Relaxed structures: Zr2N

Biaxial strain was applied to Zr2N in the (001) plane. Positive strain is tensile. The atoms and the rest of the lattice relaxed, so that the only stress is the imposed one.

Zr2N (I41/amd), relaxed in LDA (Quantum ESPRESSO):
{"group": "I4_1/amd", "origin": 2, "cell": {"a": 4.463, "c": 9.45}, "sites": [["N", "4b", 0, 0.25, 0.375], ["Zr", "8e", 0, 0.25, 0.142]]}

Zr2N (I41/amd), relaxed in mBEEF (VASP):
{"group": "I4_1/amd", "origin": 2, "cell": {"a": 4.511, "c": 9.57}, "sites": [["N", "4b", 0, 0.25, 0.375], ["Zr", "8e", 0, 0.25, 0.1424]]}

Zr2N (I41/amd), relaxed in HSEsol (our DFT code):
{"group": "I4_1/amd", "origin": 2, "cell": {"a": 4.472, "c": 9.552}, "sites": [["N", "4b", 0, 0.25, 0.375], ["Zr", "8e", 0, 0.25, 0.1432]]}

Zr2N (I41/amd), +1.5% biaxial strain in the (001) plane, relaxed in r2SCAN (our DFT code):
{"group": "I4_1/amd", "origin": 2, "cell": {"a": 4.59, "c": 9.524}, "sites": [["N", "4b", 0, 0.25, 0.375], ["Zr", "8e", 0, 0.25, 0.1416]]}

Zr2N (I41/amd), +1.5% biaxial strain in the (001) plane, relaxed in PBEsol (our DFT code):
{"group": "I4_1/amd", "origin": 2, "cell": {"a": 4.559, "c": 9.413}, "sites": [["N", "4b", 0, 0.25, 0.375], ["Zr", "8e", 0, 0.25, 0.1413]]}

Zr2N (I41/amd), +1.5% biaxial strain in the (001) plane, relaxed in mBEEF (VASP):
{"group": "I4_1/amd", "origin": 2, "cell": {"a": 4.579, "c": 9.46}, "sites": [["N", "4b", 0, 0.25, 0.375], ["Zr", "8e", 0, 0.25, 0.1415]]}

Zr2N (I41/amd), +1.5% biaxial strain in the (001) plane, relaxed in r2SCAN+SOC (our DFT code):
{"group": "I4_1/amd", "origin": 2, "cell": {"a": 4.59, "c": 9.523}, "sites": [["N", "4b", 0, 0.25, 0.375], ["Zr", "8e", 0, 0.25, 0.1416]]}

Zr2N (I41/amd), +1.5% biaxial strain in the (001) plane, relaxed in HSE06 (our DFT code):
{"group": "I4_1/amd", "origin": 2, "cell": {"a": 4.566, "c": 9.521}, "sites": [["N", "4b", 0, 0.25, 0.375], ["Zr", "8e", 0, 0.25, 0.1429]]}

Zr2N (I41/amd), +1.5% biaxial strain in the (001) plane, relaxed in HSEsol (our DFT code):
{"group": "I4_1/amd", "origin": 2, "cell": {"a": 4.539, "c": 9.46}, "sites": [["N", "4b", 0, 0.25, 0.375], ["Zr", "8e", 0, 0.25, 0.1426]]}

Zr2N (I41/amd), +3% biaxial strain in the (001) plane, relaxed in r2SCAN (our DFT code):
{"group": "I4_1/amd", "origin": 2, "cell": {"a": 4.658, "c": 9.41}, "sites": [["N", "4b", 0, 0.25, 0.375], ["Zr", "8e", 0, 0.25, 0.1405]]}

Zr2N (I41/amd), +3% biaxial strain in the (001) plane, relaxed in PBEsol (our DFT code):
{"group": "I4_1/amd", "origin": 2, "cell": {"a": 4.626, "c": 9.295}, "sites": [["N", "4b", 0, 0.25, 0.375], ["Zr", "8e", 0, 0.25, 0.14]]}

Zr2N (I41/amd), +3% biaxial strain in the (001) plane, relaxed in mBEEF (VASP):
{"group": "I4_1/amd", "origin": 2, "cell": {"a": 4.646, "c": 9.341}, "sites": [["N", "4b", 0, 0.25, 0.375], ["Zr", "8e", 0, 0.25, 0.1404]]}

Zr2N (I41/amd), +3% biaxial strain in the (001) plane, relaxed in r2SCAN+SOC (our DFT code):
{"group": "I4_1/amd", "origin": 2, "cell": {"a": 4.658, "c": 9.409}, "sites": [["N", "4b", 0, 0.25, 0.375], ["Zr", "8e", 0, 0.25, 0.1405]]}

Zr2N (I41/amd), +3% biaxial strain in the (001) plane, relaxed in HSE06 (our DFT code):
{"group": "I4_1/amd", "origin": 2, "cell": {"a": 4.633, "c": 9.419}, "sites": [["N", "4b", 0, 0.25, 0.375], ["Zr", "8e", 0, 0.25, 0.142]]}

Zr2N (I41/amd), +3% biaxial strain in the (001) plane, relaxed in HSEsol (our DFT code):
{"group": "I4_1/amd", "origin": 2, "cell": {"a": 4.606, "c": 9.358}, "sites": [["N", "4b", 0, 0.25, 0.375], ["Zr", "8e", 0, 0.25, 0.1418]]}

Zr2N (I41/amd), +4.5% biaxial strain in the (001) plane, relaxed in r2SCAN (our DFT code):
{"group": "I4_1/amd", "origin": 2, "cell": {"a": 4.726, "c": 9.276}, "sites": [["N", "4b", 0, 0.25, 0.375], ["Zr", "8e", 0, 0.25, 0.1391]]}

Zr2N (I41/amd), +4.5% biaxial strain in the (001) plane, relaxed in PBEsol (our DFT code):
{"group": "I4_1/amd", "origin": 2, "cell": {"a": 4.694, "c": 9.162}, "sites": [["N", "4b", 0, 0.25, 0.375], ["Zr", "8e", 0, 0.25, 0.1384]]}

Zr2N (I41/amd), +4.5% biaxial strain in the (001) plane, relaxed in LDA (Quantum ESPRESSO):
{"group": "I4_1/amd", "origin": 2, "cell": {"a": 4.664, "c": 9.086}, "sites": [["N", "4b", 0, 0.25, 0.375], ["Zr", "8e", 0, 0.25, 0.1379]]}

Zr2N (I41/amd), +4.5% biaxial strain in the (001) plane, relaxed in mBEEF (VASP):
{"group": "I4_1/amd", "origin": 2, "cell": {"a": 4.714, "c": 9.203}, "sites": [["N", "4b", 0, 0.25, 0.375], ["Zr", "8e", 0, 0.25, 0.1388]]}

Zr2N (I41/amd), +4.5% biaxial strain in the (001) plane, relaxed in r2SCAN+SOC (our DFT code):
{"group": "I4_1/amd", "origin": 2, "cell": {"a": 4.726, "c": 9.275}, "sites": [["N", "4b", 0, 0.25, 0.375], ["Zr", "8e", 0, 0.25, 0.139]]}

Zr2N (I41/amd), +4.5% biaxial strain in the (001) plane, relaxed in HSE06 (our DFT code):
{"group": "I4_1/amd", "origin": 2, "cell": {"a": 4.7, "c": 9.305}, "sites": [["N", "4b", 0, 0.25, 0.375], ["Zr", "8e", 0, 0.25, 0.1409]]}

Zr2N (I41/amd), +4.5% biaxial strain in the (001) plane, relaxed in HSEsol (our DFT code):
{"group": "I4_1/amd", "origin": 2, "cell": {"a": 4.673, "c": 9.243}, "sites": [["N", "4b", 0, 0.25, 0.375], ["Zr", "8e", 0, 0.25, 0.1406]]}

Zr2N (I41/amd), +4.5% biaxial strain in the (001) plane, relaxed in rev-vdW-DF2 (CP2K):
{"group": "I4_1/amd", "origin": 2, "cell": {"a": 4.722, "c": 9.186}, "sites": [["N", "4b", 0, 0.25, 0.375], ["Zr", "8e", 0, 0.25, 0.1374]]}

Zr2N (I41/amd), +4.5% biaxial strain in the (001) plane, other dimensions held, relaxed in r2SCAN (our DFT code):
{"group": "I4_1/amd", "origin": 2, "cell": {"a": 4.726, "c": 9.632}, "sites": [["N", "4b", 0, 0.25, 0.375], ["Zr", "8e", 0, 0.25, 0.1437]]}

Zr2N (I41/amd), +4.5% biaxial strain in the (001) plane, other dimensions held, relaxed in PBEsol (our DFT code):
{"group": "I4_1/amd", "origin": 2, "cell": {"a": 4.694, "c": 9.519}, "sites": [["N", "4b", 0, 0.25, 0.375], ["Zr", "8e", 0, 0.25, 0.1433]]}

Zr2N (I41/amd), +4.5% biaxial strain in the (001) plane, other dimensions held, relaxed in mBEEF (VASP):
{"group": "I4_1/amd", "origin": 2, "cell": {"a": 4.714, "c": 9.57}, "sites": [["N", "4b", 0, 0.25, 0.375], ["Zr", "8e", 0, 0.25, 0.1438]]}

Zr2N (I41/amd), +4.5% biaxial strain in the (001) plane, other dimensions held, relaxed in r2SCAN+SOC (our DFT code):
{"group": "I4_1/amd", "origin": 2, "cell": {"a": 4.726, "c": 9.63}, "sites": [["N", "4b", 0, 0.25, 0.375], ["Zr", "8e", 0, 0.25, 0.1437]]}

Zr2N (I41/amd), +4.5% biaxial strain in the (001) plane, other dimensions held, relaxed in HSE06 (our DFT code):
{"group": "I4_1/amd", "origin": 2, "cell": {"a": 4.7, "c": 9.613}, "sites": [["N", "4b", 0, 0.25, 0.375], ["Zr", "8e", 0, 0.25, 0.1448]]}

Zr2N (I41/amd), +4.5% biaxial strain in the (001) plane, other dimensions held, relaxed in HSEsol (our DFT code):
{"group": "I4_1/amd", "origin": 2, "cell": {"a": 4.673, "c": 9.553}, "sites": [["N", "4b", 0, 0.25, 0.375], ["Zr", "8e", 0, 0.25, 0.1446]]}
